Tetragonal SrAlSn3 from first principles

The starting structure is a calculated one from the Alexandria database (agm002197769).

Structure relaxed by PBEsol in our DFT code. Relaxed separately: the machine-learned potential PET-OMAD-S.

Computing times, on virtual CPUs of a shared AMD EPYC server
Method | k-points | One run
PBEsol (our DFT code) | 8×8×8 | 37 s on 1 CPU
r2SCAN (our DFT code) | 8×8×8 | 53 s on 1 CPU
HSE06 (our DFT code) | 7×7×7 | 60 s on 4 CPUs
PET-OMAD-S | n/a | under 1 s on 1 CPU
One run is the wall time to compute the 5-atom cell from scratch, at fixed geometry with those k-points, plus any analysis of its bands, orbitals and charges, which differs between methods.

PBEsol: This metal's shear constants change too much with the k-mesh or smearing to give. The plasma energy is the unscreened one, from the bands' slopes on the Fermi surface, which was sampled on a fine grid of its own, and not on the k-mesh. It is not the plasmon's energy, which is shifted by transitions between bands. Among metals that have been measured, Drude fits to optical data mostly come within 10% of such values for simple and noble metals. They are up to about 40% lower for transition metals and their compounds, and lower still for strongly correlated ones. The mean over directions is a root mean square, and can be far from the value in any one direction: here the values in the basal plane and along c differ by a factor of up to 3.5. The product ρλ of resistivity and mean free path follows from the Fermi surface alone, which was sampled on a fine grid of its own, and not on the k-mesh. It assumes one mean free path λ for all electrons, and gives neither ρ nor λ by itself. The smaller it is, the less resistivity a thin film's or wire's surfaces add. As a guide to real films it is rough: among metals that have been measured, fits to resistivity against thickness match it for some, and are larger for most, at times tenfold. The mean over directions is a harmonic one, and can be far from the value in any one direction: here the values in the basal plane and along c differ by a factor of up to 7.2. A review of the runs doubts the volume per atom and formation energy from PET-OMAD-S, as this method may have relaxed the cell to another structure than the given one.

Property | Method and value
Formation energy (eV/atom) | PBEsol gives −0.288, PET-OMAD-S gives −0.294
Volume per atom (Å³) | PBEsol gives 28.05, PET-OMAD-S gives 27.94
Drude plasma energy (mean over directions), in eV | PBEsol gives 5.91
Resistivity times mean free path, ρλ (mean over directions), in 10⁻¹⁶ Ω m² | PBEsol gives 14.9

It has no band gap in PBEsol, and the states at the Fermi level are mainly Sn p. It has none in HSE06 either. SOGGA11 in the program VASP disagrees on the formation energy, giving −0.476 eV/atom.

At 0 K, PET-OMAD-S finds it unstable, with imaginary vibration in a supercell of 40 atoms (down to 27i cm⁻¹).

The crystal is tetragonal, I4mm (No. 107), with a = 5.285 Å, c = 10.046 Å. Its sites are Al 2a (0, 0, 0.6522); Sr 2a (0, 0, 0.0010); Sn 2a (0, 0, 0.3843), 4b (0, 1/2, 0.2498).